Relaxed structures: CdHg2Zn2Se5

In CdHg2Zn2Se5, one Zn atom in 6 (site 1 of 2) was replaced by Al, Mn or Ga. All runs used one cell of 30 atoms, in which the atoms and the lattice relaxed.

CdHg2Zn2Se5 (Cm), relaxed in r2SCAN (our DFT code):
{"group": "Cm", "cell": {"a": 7.282, "b": 4.204, "c": 17.528, "beta": 98.0}, "sites": [["Cd", "2a", 0.0005, 0, 0.0009], ["Hg", "2a", 0.097, 0.5, 0.7915], ["Hg", "2a", 0.4046, 0, 0.2143], ["Se", "2a", 0.0507, 0, 0.1529], ["Se", "2a", 0.148, 0.5, 0.9436], ["Se", "2a", 0.2436, 0, 0.7314], ["Se", "2a", 0.3502, 0.5, 0.5495], ["Se", "2a", 0.4555, 0, 0.3669], ["Zn", "2a", 0.1973, 0, 0.5908], ["Zn", "2a", 0.3026, 0.5, 0.4081]]}

CdHg2Zn2Se5 (Cm), relaxed in PBEsol (our DFT code):
{"group": "Cm", "cell": {"a": 7.235, "b": 4.177, "c": 17.392, "beta": 98.02}, "sites": [["Cd", "2a", 0.4995, 0.5, 0.9989], ["Hg", "2a", 0.0954, 0.5, 0.786], ["Hg", "2a", 0.403, 0, 0.2085], ["Se", "2a", 0.0446, 0.5, 0.6333], ["Se", "2a", 0.1498, 0, 0.4502], ["Se", "2a", 0.2563, 0.5, 0.2681], ["Se", "2a", 0.3521, 0, 0.0562], ["Se", "2a", 0.4491, 0.5, 0.847], ["Zn", "2a", 0.1975, 0, 0.5923], ["Zn", "2a", 0.3028, 0.5, 0.4094]]}

CdHg2Zn2Se5 (Cm), relaxed in vdW-DF3-opt2 (Quantum ESPRESSO):
{"group": "Cm", "cell": {"a": 7.293, "b": 4.21, "c": 17.592, "beta": 98.0}, "sites": [["Cd", "2a", 0.4993, 0.5, 0.9988], ["Hg", "2a", 0.0953, 0.5, 0.7851], ["Hg", "2a", 0.4031, 0, 0.2084], ["Se", "2a", 0.0443, 0.5, 0.6327], ["Se", "2a", 0.1498, 0, 0.4505], ["Se", "2a", 0.2567, 0.5, 0.2691], ["Se", "2a", 0.352, 0, 0.0564], ["Se", "2a", 0.4494, 0.5, 0.8473], ["Zn", "2a", 0.1972, 0, 0.5919], ["Zn", "2a", 0.3029, 0.5, 0.4097]]}

CdHg2Zn2Se5 (Cm), relaxed in HSE06 (our DFT code):
{"group": "Cm", "cell": {"a": 7.314, "b": 4.222, "c": 17.521, "beta": 98.0}, "sites": [["Cd", "2a", 0.0002, 0, 0.0006], ["Hg", "2a", 0.0972, 0.5, 0.7916], ["Hg", "2a", 0.4041, 0, 0.2126], ["Se", "2a", 0.051, 0, 0.1532], ["Se", "2a", 0.1481, 0.5, 0.9441], ["Se", "2a", 0.2445, 0, 0.7335], ["Se", "2a", 0.3499, 0.5, 0.5498], ["Se", "2a", 0.4553, 0, 0.3654], ["Zn", "2a", 0.1971, 0, 0.5916], ["Zn", "2a", 0.3026, 0.5, 0.4074]]}

CdHg2Zn2Se5 (Cm), relaxed in PBE0-1/3 (our DFT code):
{"group": "Cm", "cell": {"a": 7.289, "b": 4.207, "c": 17.461, "beta": 98.01}, "sites": [["Cd", "2a", 0.4997, 0.5, 0.9993], ["Hg", "2a", 0.096, 0.5, 0.7875], ["Hg", "2a", 0.4029, 0, 0.2083], ["Se", "2a", 0.0447, 0.5, 0.6347], ["Se", "2a", 0.1501, 0, 0.4502], ["Se", "2a", 0.2555, 0.5, 0.2664], ["Se", "2a", 0.3519, 0, 0.0559], ["Se", "2a", 0.4489, 0.5, 0.8467], ["Zn", "2a", 0.1974, 0, 0.5927], ["Zn", "2a", 0.3029, 0.5, 0.4083]]}

Al substituting for Zn (site 1 of 2) in CdHg2Zn2Se5 (Cm), 1 in 6, relaxed in r2SCAN (our DFT code):
30
Lattice="-6.3219 -3.6538 -0.0004 0.0033 7.3019 -0.0004 2.1045 -1.215 -17.4901" pbc="T T T"
Cd -2.111 -1.23 -17.461
Cd 0.01 2.443 -17.461
Cd 2.091 -1.207 -17.444
Se -2.108 -1.221 -14.818
Se -4.216 2.434 -14.801
Se 0.003 2.436 -14.818
Hg -4.213 -2.43 -13.769
Hg -2.099 1.212 -13.78
Hg -0.002 4.864 -13.769
Se -4.219 -2.418 -11.072
Se -2.097 1.211 -11.078
Se -0.016 4.863 -11.072
Zn -4.215 0.024 -10.409
Zn 0.015 -0.009 -10.408
Zn -2.128 3.639 -10.409
Se 0.052 -0.03 -7.887
Se -4.213 0.059 -7.888
Se -2.158 3.619 -7.888
Zn -2.107 -1.219 -7.116
Al -4.212 2.432 -7.124
Zn 0.002 2.434 -7.116
Se -2.109 -1.219 -4.707
Se -4.21 2.431 -4.748
Se 0.002 2.436 -4.707
Hg -4.214 -2.401 -3.601
Hg -2.065 1.192 -3.6
Hg -0.028 4.85 -3.601
Se -4.22 -2.449 -0.976
Se -2.118 1.223 -0.976
Se 0.011 4.88 -0.976

Al substituting for Zn (site 1 of 2) in CdHg2Zn2Se5 (Cm), 1 in 6, relaxed in PBEsol (our DFT code):
30
Lattice="-6.2886 -3.635 -0.0009 0.0037 7.2636 -0.0009 2.0912 -1.2074 -17.2992" pbc="T T T"
Cd -2.101 -1.222 -17.275
Cd 2.078 -1.2 -17.259
Cd 0.008 2.431 -17.275
Se -2.098 -1.213 -14.652
Se 0.002 2.424 -14.652
Se -4.194 2.421 -14.638
Hg -4.192 -2.418 -13.626
Hg -2.09 1.207 -13.636
Hg -0.002 4.839 -13.626
Se -4.197 -2.406 -10.959
Se -2.087 1.205 -10.965
Se -0.015 4.838 -10.959
Zn -4.194 0.021 -10.305
Zn 0.012 -0.007 -10.303
Zn -2.115 3.622 -10.305
Se -4.191 0.042 -7.8
Se 0.037 -0.021 -7.798
Se -2.132 3.609 -7.8
Zn -2.096 -1.212 -7.043
Al -4.19 2.419 -7.049
Zn 0.002 2.421 -7.043
Se -4.19 2.419 -4.662
Se -2.1 -1.212 -4.638
Se 0 2.424 -4.638
Hg -4.195 -2.389 -3.568
Hg -2.06 1.189 -3.568
Hg -0.029 4.827 -3.568
Se -4.198 -2.436 -0.96
Se -2.107 1.216 -0.96
Se 0.011 4.854 -0.96

Al substituting for Zn (site 1 of 2) in CdHg2Zn2Se5 (Cm), 1 in 6, relaxed in HSE06 (our DFT code):
30
Lattice="-6.3557 -3.6666 0.0009 -0.0025 7.3375 0.0009 2.1233 -1.2259 -17.4496" pbc="T T T"
Cd -2.113 -1.238 -17.428
Cd 2.114 -1.22 -17.415
Cd 0.015 2.449 -17.428
Se -2.116 -1.226 -14.77
Se -4.238 2.447 -14.755
Se 0.004 2.446 -14.77
Hg -4.236 -2.44 -13.768
Hg -2.113 1.22 -13.778
Hg -0.005 4.888 -13.768
Se -4.234 -2.431 -11.065
Se -2.102 1.214 -11.07
Se -0.012 4.882 -11.065
Zn -4.234 0.024 -10.392
Zn 0.022 -0.012 -10.393
Zn -2.138 3.655 -10.392
Se 0.063 -0.037 -7.859
Se -4.236 0.072 -7.858
Se -2.18 3.633 -7.858
Zn -2.117 -1.223 -7.079
Al -4.237 2.446 -7.102
Zn 0 2.445 -7.079
Se -2.119 -1.223 -4.655
Se -4.237 2.446 -4.719
Se 0 2.447 -4.655
Hg -4.239 -2.414 -3.596
Hg -2.092 1.208 -3.596
Hg -0.03 4.878 -3.596
Se -4.237 -2.46 -0.965
Se -2.126 1.228 -0.965
Se 0.012 4.9 -0.965

Mn substituting for Zn (site 1 of 2) in CdHg2Zn2Se5 (Cm), 1 in 6, spin-polarized, relaxed in r2SCAN (our DFT code):
30
Lattice="-6.3264 -3.6522 0.0012 -0.0003 7.305 0.0012 2.114 -1.2205 -17.364" pbc="T T T"
Cd -4.212 2.432 -17.351
Cd -2.103 -1.219 -17.34
Cd 0.004 2.431 -17.34
Se -2.105 -1.219 -14.7
Se -4.213 2.432 -14.711
Se 0.004 2.433 -14.7
Hg -4.214 -2.442 -13.652
Hg 0.008 4.87 -13.652
Hg -2.108 1.217 -13.65
Se -4.215 -2.447 -10.999
Se -2.115 1.221 -10.998
Se 0.011 4.873 -10.999
Zn -4.215 -0.018 -10.289
Zn -0.011 0.006 -10.291
Zn -2.092 3.66 -10.289
Se -4.214 -0.064 -7.832
Se -0.049 0.028 -7.834
Se -2.052 3.681 -7.832
Zn -2.105 -1.22 -7.103
Mn -4.214 2.433 -7.134
Zn 0.004 2.433 -7.103
Se -2.108 -1.217 -4.656
Se 0 2.434 -4.656
Se -4.22 2.436 -4.622
Hg -4.216 -2.424 -3.606
Hg -2.103 1.214 -3.609
Hg -0.009 4.863 -3.606
Se -4.215 -2.432 -0.963
Se -2.109 1.218 -0.965
Se -0.002 4.867 -0.963

Mn substituting for Zn (site 1 of 2) in CdHg2Zn2Se5 (Cm), 1 in 6, spin-polarized, relaxed in PBEsol (our DFT code):
30
Lattice="-6.2781 -3.6243 0.0015 -0.0003 7.2492 0.0015 2.0991 -1.2119 -17.2138" pbc="T T T"
Cd -2.086 -1.213 -17.189
Cd 2.098 -1.211 -17.198
Cd 0.007 2.413 -17.189
Se -2.088 -1.212 -14.572
Se -4.181 2.414 -14.578
Se 0.006 2.414 -14.572
Hg -4.18 -2.423 -13.533
Hg -2.089 1.206 -13.536
Hg 0.008 4.831 -13.533
Se -4.182 -2.425 -10.901
Se -2.095 1.21 -10.902
Se 0.009 4.834 -10.901
Zn -4.182 -0.011 -10.199
Zn -0.005 0.003 -10.2
Zn -2.081 3.627 -10.199
Se -4.18 -0.04 -7.748
Se -0.027 0.016 -7.75
Se -2.055 3.64 -7.748
Mn -4.181 2.414 -7.09
Zn -2.088 -1.211 -7.04
Zn 0.005 2.414 -7.04
Se -2.093 -1.208 -4.604
Se -4.188 2.418 -4.628
Se 0 2.416 -4.604
Hg -4.185 -2.419 -3.579
Hg -2.098 1.211 -3.582
Hg 0.002 4.834 -3.579
Se -4.184 -2.417 -0.959
Se -2.096 1.21 -0.96
Se 0.001 4.832 -0.959

Mn substituting for Zn (site 1 of 2) in CdHg2Zn2Se5 (Cm), 1 in 6, spin-polarized, relaxed in HSE06 (our DFT code):
30
Lattice="-6.3549 -3.6686 0 -0.0003 7.3378 0 2.1184 -1.2231 -17.3604" pbc="T T T"
Cd -4.234 2.445 -17.353
Cd -2.118 -1.22 -17.343
Cd -0.002 2.445 -17.343
Se -2.118 -1.222 -14.694
Se -4.236 2.446 -14.704
Se -0.001 2.445 -14.694
Hg -4.237 -2.449 -13.682
Hg -2.122 1.225 -13.678
Hg 0.003 4.894 -13.682
Se -4.236 -2.457 -11.026
Se -2.127 1.228 -11.024
Se 0.01 4.897 -11.026
Zn -4.237 -0.019 -10.304
Zn -0.015 0.009 -10.304
Zn -2.102 3.678 -10.304
Se -4.237 -0.067 -7.831
Se -0.058 0.033 -7.832
Se -2.061 3.702 -7.831
Zn -2.118 -1.223 -7.089
Mn -4.237 2.446 -7.113
Zn 0 2.446 -7.089
Se -2.118 -1.222 -4.62
Se -4.238 2.447 -4.57
Se 0 2.445 -4.62
Hg -4.236 -2.432 -3.603
Hg -2.11 1.218 -3.602
Hg -0.012 4.885 -3.603
Se -4.235 -2.441 -0.954
Se -2.117 1.222 -0.954
Se -0.003 4.888 -0.954

Mn substituting for Zn (site 1 of 2) in CdHg2Zn2Se5 (Cm), 1 in 6, spin-polarized, relaxed in PBE0-1/3 (our DFT code):
30
Lattice="-6.3345 -3.6564 0.0002 -0.0007 7.3141 0.0002 2.1127 -1.2198 -17.3047" pbc="T T T"
Cd -2.111 -1.216 -17.287
Cd -4.219 2.436 -17.297
Cd -0.002 2.436 -17.287
Se -4.222 2.437 -14.656
Se -2.111 -1.218 -14.645
Se -0.001 2.437 -14.645
Hg -4.223 -2.442 -13.641
Hg -2.116 1.221 -13.636
Hg 0.003 4.878 -13.641
Se -4.221 -2.451 -10.996
Se -2.121 1.224 -10.993
Se 0.012 4.881 -10.996
Zn -4.223 -0.02 -10.275
Zn -0.015 0.009 -10.275
Zn -2.094 3.667 -10.275
Se -4.223 -0.074 -7.81
Se -0.063 0.037 -7.81
Se -2.047 3.694 -7.81
Zn -2.111 -1.219 -7.065
Mn -4.223 2.438 -7.087
Zn 0 2.438 -7.065
Se -2.111 -1.218 -4.602
Se 0 2.437 -4.602
Se -4.225 2.439 -4.539
Hg -4.223 -2.421 -3.588
Hg -2.101 1.213 -3.588
Hg -0.015 4.868 -3.588
Se -4.221 -2.432 -0.949
Se -2.109 1.218 -0.949
Se -0.004 4.871 -0.949

Ga substituting for Zn (site 1 of 2) in CdHg2Zn2Se5 (Cm), 1 in 6, relaxed in r2SCAN (our DFT code):
30
Lattice="-6.3339 -3.6604 -0.0004 0.0031 7.3155 -0.0004 2.1085 -1.2173 -17.4435" pbc="T T T"
Cd -2.115 -1.229 -17.414
Cd 2.098 -1.211 -17.41
Cd 0.007 2.446 -17.414
Se -2.112 -1.222 -14.771
Se -4.222 2.438 -14.767
Se 0.003 2.44 -14.771
Hg -4.221 -2.44 -13.731
Hg -2.107 1.216 -13.741
Hg 0.002 4.876 -13.731
Se -4.226 -2.431 -11.045
Se -2.107 1.216 -11.05
Se -0.008 4.875 -11.045
Zn -4.223 0.012 -10.374
Zn 0.007 -0.004 -10.372
Zn -2.122 3.651 -10.374
Se -4.221 0.009 -7.874
Se 0.01 -0.006 -7.872
Se -2.118 3.651 -7.874
Zn -2.11 -1.221 -7.115
Ga -4.219 2.436 -7.111
Zn 0.002 2.438 -7.115
Se -2.113 -1.22 -4.693
Se -4.222 2.437 -4.691
Se 0 2.44 -4.693
Hg -4.223 -2.402 -3.599
Hg -2.075 1.198 -3.599
Hg -0.031 4.858 -3.599
Se -4.226 -2.449 -0.967
Se -2.121 1.225 -0.967
Se 0.008 4.884 -0.967

Ga substituting for Zn (site 1 of 2) in CdHg2Zn2Se5 (Cm), 1 in 6, relaxed in PBEsol (our DFT code):
30
Lattice="-6.2986 -3.6405 -0.0007 0.0035 7.275 -0.0007 2.0955 -1.2099 -17.2663" pbc="T T T"
Cd -2.104 -1.222 -17.242
Cd 2.085 -1.204 -17.238
Cd 0.007 2.433 -17.242
Se -2.101 -1.215 -14.618
Se -4.199 2.424 -14.616
Se 0.002 2.427 -14.618
Hg -4.199 -2.427 -13.601
Hg -2.096 1.21 -13.608
Hg 0.002 4.85 -13.601
Se -4.203 -2.418 -10.939
Se -2.096 1.21 -10.944
Se -0.008 4.849 -10.939
Zn -4.2 0.011 -10.275
Zn 0.006 -0.003 -10.274
Zn -2.109 3.632 -10.275
Se -4.197 -0.003 -7.791
Se 0 0 -7.788
Se -2.096 3.636 -7.791
Zn -2.098 -1.215 -7.048
Ga -4.195 2.422 -7.038
Zn 0.003 2.425 -7.048
Se -2.103 -1.212 -4.629
Se -4.199 2.424 -4.609
Se -0.002 2.427 -4.629
Hg -4.201 -2.389 -3.568
Hg -2.066 1.193 -3.568
Hg -0.031 4.833 -3.568
Se -4.202 -2.436 -0.953
Se -2.109 1.218 -0.953
Se 0.008 4.857 -0.953

Ga substituting for Zn (site 1 of 2) in CdHg2Zn2Se5 (Cm), 1 in 6, relaxed in vdW-DF3-opt2 (Quantum ESPRESSO):
30
Lattice="-6.3486 -3.6697 -0.0007 0.0038 7.3329 -0.0007 2.1121 -1.2194 -17.4672" pbc="T T T"
Cd -2.12 -1.235 -17.439
Cd 2.099 -1.212 -17.435
Cd 0.009 2.453 -17.439
Se -2.118 -1.226 -14.794
Se -4.233 2.444 -14.791
Se 0.002 2.447 -14.794
Hg -2.112 1.219 -13.755
Hg -4.232 -2.446 -13.743
Hg 0.002 4.888 -13.743
Se -4.237 -2.436 -11.056
Se -2.112 1.22 -11.063
Se -0.008 4.887 -11.056
Zn -4.233 0.013 -10.39
Zn 0.006 -0.004 -10.388
Zn -2.127 3.659 -10.39
Se -4.231 -0.002 -7.886
Se 0 0 -7.884
Se -2.114 3.665 -7.886
Zn -2.116 -1.224 -7.137
Ga -4.229 2.442 -7.121
Zn 0.002 2.444 -7.137
Se -2.119 -1.223 -4.703
Se -4.231 2.443 -4.679
Se -0.001 2.446 -4.703
Hg -4.234 -2.405 -3.606
Hg -2.077 1.199 -3.606
Hg -0.034 4.869 -3.606
Se -4.236 -2.457 -0.965
Se -2.127 1.228 -0.965
Se 0.01 4.897 -0.965

Ga substituting for Zn (site 1 of 2) in CdHg2Zn2Se5 (Cm), 1 in 6, relaxed in HSE06 (our DFT code):
30
Lattice="-6.3662 -3.673 0.0006 -0.0022 7.3498 0.0006 2.1253 -1.227 -17.4145" pbc="T T T"
Cd -2.119 -1.235 -17.392
Cd 2.118 -1.223 -17.389
Cd 0.01 2.453 -17.392
Se -2.12 -1.227 -14.735
Se 0.002 2.45 -14.735
Se -4.244 2.451 -14.73
Hg -4.244 -2.448 -13.739
Hg -2.12 1.224 -13.744
Hg -0.002 4.899 -13.739
Se -4.242 -2.444 -11.05
Se -2.115 1.221 -11.053
Se -0.004 4.895 -11.05
Zn -4.242 0.011 -10.365
Zn 0.01 -0.006 -10.366
Zn -2.131 3.669 -10.365
Se -4.244 0.019 -7.851
Se 0.016 -0.009 -7.852
Se -2.139 3.666 -7.851
Zn -2.122 -1.224 -7.086
Zn -0.001 2.45 -7.086
Ga -4.246 2.451 -7.095
Se -4.244 2.45 -4.659
Se -2.122 -1.225 -4.644
Se 0 2.45 -4.644
Hg -4.245 -2.417 -3.595
Hg -2.095 1.21 -3.594
Hg -0.03 4.885 -3.595
Se -4.243 -2.459 -0.955
Se -2.128 1.229 -0.955
Se 0.008 4.904 -0.955
